Magnetic moments of Ba2SrCr2O7 (I4/mmm)

The starting structure is that of Sr3V2O7 (I4/mmm), with V replaced by Cr, and the Sr on one of its sites replaced by Ba.

VASP relaxed the atoms and the lattice in PBE+U, with PBE PAW potentials (O, Cr_pv, Sr_sv, Ba_sv_GW), a 520 eV cutoff, Gaussian smearing of 0.05 eV, U = 3.7 eV on Cr d and 6×6×6 k-points along the computed cell's own vectors. r2SCAN was run once at that geometry, with no U, from the same starting spins. Its potential for Cr has the 3p shell in the core. The spins are collinear and spin–orbit coupling is left out, so no moment has an orbital part. An atom's moment is the part within a sphere round it, so the atoms' moments needn't add up to the cell's. In a test, such moments on V to Ni lay typically 0.2 to 0.4 μB from measured ordered moments. In a test, a search of spin orders like the one below ended with antiparallel spins for three in four known antiferromagnets, and with parallel ones for seven in eight ferromagnets.

Computing times, on virtual CPUs of a shared server
Method | k-points | Work | Runs | Total CPU time
PBE+U (VASP) | 6×6×6 | 1 cell of 12 atoms, relaxed | 20 | 17 h
r2SCAN (VASP) | 6×6×6 | 1 cell of 12 atoms, fixed geometry | 1 | 1.9 h
A total includes any relaxation, mostly from another method's geometry, and further runs for band edges, spin states, other properties or references, whose cells and meshes can differ.

The PBE+U formation energy is against the pure elements, each relaxed by the same method but with no U on Cr. It includes the fitted corrections of Wang et al. (2021) that the Materials Project uses: −0.687 eV for each O and −1.999 eV for each Cr. In a test on known compounds, such values lay typically 0.05 eV per atom from measured enthalpies, and over 0.18 in one case of ten. It doesn't show whether the crystal is stable against other compounds.

Net spin moment of the 12-atom cell: PBE+U gives 4.00 μB, r2SCAN gives 3.99 μB
Formation energy: PBE+U gives −2.657 eV/atom
Volume: PBE+U gives 13.76 Å³ per atom

In PBE+U the state given has parallel spins, and a gap at the computed k-points. Its spins started with sizes of 4 μB on Cr. The crystal was first relaxed from a start with parallel spins, and two other patterns of signs were then tried at that geometry. The first state was taken further. The nearest other had antiparallel spins that cancel, and lay within 1 meV per atom of Cr of it, above or below. So small a difference leaves the true order open. While the symmetry was kept, the lowest of these states had partly filled d levels and no gap. So it was relaxed again with no symmetry, which lets the d orbitals fill otherwise. That lowered it by 24 meV per atom, and gave the structure and values here. The orders weren't compared again. Any distortions of under 0.02 Å were then averaged out.

The crystal is tetragonal, I4/mmm (No. 139), with a = 3.980 Å, c = 20.850 Å. These and the sites are of the conventional cell, and the computed one has 12 atoms.

Element | Site | Position | Spin moment in PBE+U (μB) | Spin moment in r2SCAN (μB)
O | 8g | 0, 1/2, 0.0903 | −0.01 | 0.00
O | 4e | 0, 0, 0.1835 | −0.06 | −0.06
O | 2a | 0, 0, 0 | −0.11 | −0.16
Cr | 4e | 0, 0, 0.0920 | 2.09 | 2.08
Sr | 2b | 0, 0, 1/2 | 0.00 | 0.00
Ba | 4e | 0, 0, 0.3202 | 0.00 | 0.00